Relaxed structures: Hf

Hydrostatic pressure was applied to Hf. The atoms and the lattice relaxed at each pressure.

Hf (P63/mmc), at 1 GPa, relaxed in PBEsol (our DFT code):
{"group": "P6_3/mmc", "cell": {"a": 3.15, "c": 4.988}, "sites": [["Hf", "2c", "1/3", "2/3", 0.25]]}

Hf (P63/mmc), at 1 GPa, relaxed in r2SCAN (our DFT code):
{"group": "P6_3/mmc", "cell": {"a": 3.19, "c": 5.028}, "sites": [["Hf", "2c", "1/3", "2/3", 0.25]]}

Hf (P63/mmc), at 2 GPa, relaxed in PBEsol (our DFT code):
{"group": "P6_3/mmc", "cell": {"a": 3.14, "c": 4.977}, "sites": [["Hf", "2c", "1/3", "2/3", 0.25]]}

Hf (P63/mmc), at 2 GPa, relaxed in r2SCAN (our DFT code):
{"group": "P6_3/mmc", "cell": {"a": 3.18, "c": 5.014}, "sites": [["Hf", "2c", "1/3", "2/3", 0.25]]}

Hf (P63/mmc), at 4 GPa, relaxed in PBEsol (our DFT code):
{"group": "P6_3/mmc", "cell": {"a": 3.122, "c": 4.954}, "sites": [["Hf", "2c", "1/3", "2/3", 0.25]]}

Hf (P63/mmc), at 4 GPa, relaxed in PBE (VASP):
{"group": "P6_3/mmc", "cell": {"a": 3.164, "c": 5.004}, "sites": [["Hf", "2c", "1/3", "2/3", 0.25]]}

Hf (P63/mmc), at 4 GPa, relaxed in r2SCAN (our DFT code):
{"group": "P6_3/mmc", "cell": {"a": 3.162, "c": 4.987}, "sites": [["Hf", "2c", "1/3", "2/3", 0.25]]}

Hf (P63/mmc), at 4 GPa, relaxed in revPBE (SIESTA):
{"group": "P6_3/mmc", "cell": {"a": 3.184, "c": 5.05}, "sites": [["Hf", "2c", "1/3", "2/3", 0.25]]}
